Relaxed structures: HfTiO4

The amount of Pd in HfTiO4 was varied, by putting it in place of one Ti atom in cells of 48 and 24 atoms. In each cell the atoms and the lattice relaxed.

HfTiO4 (Pmma), relaxed in PBEsol (VASP):
{"group": "Pmma", "cell": {"a": 3.885, "b": 3.872, "c": 10.018}, "sites": [["Hf", "2f", 0.25, 0.5, 0.3651], ["O", "2e", 0.25, 0, 0.3114], ["O", "2e", 0.25, 0, 0.92], ["O", "2f", 0.25, 0.5, 0.1521], ["O", "2f", 0.25, 0.5, 0.5788], ["Ti", "2e", 0.25, 0, 0.1137]]}

HfTiO4 (Pmma), relaxed in PBE (CP2K):
{"group": "Pmma", "cell": {"a": 3.91, "b": 3.893, "c": 10.136}, "sites": [["Hf", "2f", 0.25, 0.5, 0.366], ["O", "2e", 0.25, 0, 0.3127], ["O", "2e", 0.25, 0, 0.9213], ["O", "2f", 0.25, 0.5, 0.1548], ["O", "2f", 0.25, 0.5, 0.5786], ["Ti", "2e", 0.25, 0, 0.1145]]}

Pd substituting for Ti in HfTiO4 (Pmma), 12.5% Pd, relaxed in PBEsol (VASP):
{"group": "Fmm2", "cell": {"a": 7.782, "b": 15.534, "c": 20.002}, "sites": [["Hf", "8c", 0, 0.1257, 0.6924], ["Hf", "8c", 0, 0.1259, 0.1923], ["Hf", "16e", 0.2499, 0.125, 0.0575], ["O", "4a", 0, 0, 0.2182], ["O", "4a", 0, 0, 0.4138], ["O", "4a", 0, 0, 0.7184], ["O", "4a", 0, 0, 0.9163], ["O", "8b", 0.25, 0.25, 0.0316], ["O", "8b", 0.25, 0.25, 0.336], ["O", "8c", 0, 0.1223, 0.5854], ["O", "8c", 0, 0.1248, 0.0853], ["O", "8c", 0, 0.1254, 0.2985], ["O", "8c", 0, 0.1279, 0.7991], ["O", "8c", 0, 0.2495, 0.9159], ["O", "8c", 0, 0.2496, 0.7196], ["O", "8d", 0.2458, 0, 0.0302], ["O", "8d", 0.2467, 0, 0.3339], ["O", "16e", 0.2475, 0.1252, 0.4511], ["O", "16e", 0.2499, 0.1263, 0.1644], ["Pd", "4a", 0, 0, 0.8176], ["Ti", "4a", 0, 0, 0.316], ["Ti", "8b", 0.25, 0.25, 0.4323], ["Ti", "8c", 0, 0.2489, 0.3194], ["Ti", "8d", 0.2482, 0, 0.4318]]}

Pd substituting for Ti in HfTiO4 (Pmma), 12.5% Pd, relaxed in PBE (CP2K):
{"group": "Fmm2", "cell": {"a": 7.84, "b": 15.635, "c": 20.233}, "sites": [["Hf", "8c", 0, 0.126, 0.6918], ["Hf", "8c", 0, 0.126, 0.1916], ["Hf", "16e", 0.25, 0.1251, 0.0579], ["O", "4a", 0, 0, 0.2178], ["O", "4a", 0, 0, 0.4137], ["O", "4a", 0, 0, 0.7172], ["O", "4a", 0, 0, 0.9164], ["O", "8b", 0.25, 0.25, 0.0323], ["O", "8b", 0.25, 0.25, 0.3368], ["O", "8c", 0, 0.1235, 0.5855], ["O", "8c", 0, 0.1248, 0.0853], ["O", "8c", 0, 0.1255, 0.2971], ["O", "8c", 0, 0.1291, 0.7974], ["O", "8c", 0, 0.2497, 0.9153], ["O", "8c", 0, 0.2499, 0.7184], ["O", "8d", 0.2452, 0, 0.335], ["O", "8d", 0.2479, 0, 0.031], ["O", "16e", 0.2478, 0.1253, 0.4525], ["O", "16e", 0.2498, 0.1258, 0.1642], ["Pd", "4a", 0, 0, 0.8173], ["Ti", "4a", 0, 0, 0.3152], ["Ti", "8b", 0.25, 0.25, 0.4327], ["Ti", "8c", 0, 0.2485, 0.3192], ["Ti", "8d", 0.2474, 0, 0.4325]]}

Pd substituting for Ti in HfTiO4 (Pmma), 25% Pd, relaxed in PBEsol (VASP):
24
Lattice="-3.9017 3.8967 0 3.9017 3.8967 0 0 -3.8967 -9.9682" pbc="T T T"
O -0.959 0 -9.167
O 2.91 0 -9.167
Pd -2.926 0 -8.825
Ti 0.975 0 -8.838
O 0.975 -1.912 -8.453
O 0.975 1.912 -8.453
O 0.975 0 -6.856
O 0.975 3.897 -6.841
Hf 0.975 1.942 -6.326
Hf -2.926 1.954 -6.326
O -0.975 1.948 -5.773
O 2.926 1.948 -5.773
O -2.926 1.913 -4.189
O 0.975 1.984 -4.189
Hf -0.975 1.948 -3.636
Hf 2.926 1.948 -3.636
O -0.936 0 -3.115
O -1.015 3.897 -3.115
O -0.975 1.948 -1.517
O -0.975 5.845 -1.517
Ti -0.977 3.897 -1.139
Ti 2.928 3.897 -1.139
O -2.926 3.897 -0.834
O 0.975 3.897 -0.796

Pd substituting for Ti in HfTiO4 (Pmma), 25% Pd, relaxed in PBE (CP2K):
24
Lattice="-3.9348 3.9263 0 3.9348 3.9263 0 0 -3.9263 -10.079" pbc="T T T"
O -0.958 0 -9.292
O 2.925 0 -9.292
Pd -2.951 0 -8.914
Ti 0.984 0 -8.93
O 0.984 -1.914 -8.51
O 0.984 1.914 -8.51
O 0.984 0 -6.912
O 0.984 3.926 -6.887
Hf -2.951 1.973 -6.381
Hf 0.984 1.953 -6.381
O -0.984 1.963 -5.833
O 2.951 1.963 -5.833
O -2.951 1.947 -4.234
O 0.984 1.979 -4.234
Hf -0.984 1.963 -3.686
Hf 2.951 1.963 -3.686
O -0.963 0 -3.166
O -1.005 3.926 -3.166
O -0.984 1.963 -1.563
O -0.984 5.889 -1.563
Ti -0.983 3.926 -1.165
Ti 2.95 3.926 -1.165
O -2.951 3.926 -0.847
O 0.984 3.926 -0.797
